Crystal record: Sc2ZrAl6 (P6/mmm)

The starting structure is a calculated one from the Alexandria database (agm005620766).

Method
Structure relaxed by r2SCAN in our DFT code. Relaxed separately: PBEsol (our DFT code).

Computing times, on virtual CPUs of a shared AMD EPYC server
Method | k-points | One run
r2SCAN (our DFT code) | 5×5×9 | 26 s on 1 CPU
PBEsol (our DFT code) | 5×5×9 | 20 s on 1 CPU
MS0 (VASP) | 5×5×9 | not given
revTPSS (VASP) | 5×5×9 | not given
HSE06 (our DFT code) | 5×5×9 | 44 s on 4 CPUs
HISS (our DFT code) | 5×5×9 | 42 s on 4 CPUs
One run is the wall time to compute the 9-atom cell from scratch, at fixed geometry with those k-points, plus any analysis of its bands, orbitals and charges, which differs between methods.

The resistivity is only the part that phonons cause in a perfect, ordered crystal, by the Boltzmann equation with harmonic phonons and no thermal expansion. In tests, half of 74 compounds measured 1.1 to 2 times r2SCAN's value, or 1.2 to 2.1 times PBEsol's, in part from their defects. A quarter measured more, carbides often several times as much, and a few about a third less than was computed. The mean over directions is the inverse of the mean conductivity, and is near a polycrystal's value.

Structure
The crystal is hexagonal (P6/mmm). Its primitive cell in JSON:
{"lattice_angstrom": [[7.6868, 0.0, 0.0], [-3.8434, 6.657, 0.0], [0.0, 0.0, 3.1842]], "species": ["Al", "Al", "Al", "Al", "Al", "Al", "Sc", "Sc", "Zr"], "fractional": [[0.3339, 0.0, 0.5], [0.6661, 0.0, 0.5], [0.3339, 0.3339, 0.5], [0.6661, 0.6661, 0.5], [0.0, 0.3339, 0.5], [0.0, 0.6661, 0.5], [0.3333, 0.6667, 0.0], [0.6667, 0.3333, 0.0], [0.0, 0.0, 0.0]]}

Properties
Formation energy (eV/atom): r2SCAN gives −0.522, PBEsol gives −0.481
Volume per atom (Å³): r2SCAN gives 18.10, PBEsol gives 17.83
Resistivity from phonons at 300 K (mean over directions), in μΩ cm: r2SCAN gives 14.4, PBEsol gives 15.5
Bulk modulus (GPa): PBEsol gives 97

It has no band gap in r2SCAN. It has none in HSE06 or HISS either.

Stability
At 0 K, r2SCAN finds no imaginary vibration in a supercell of 144 atoms.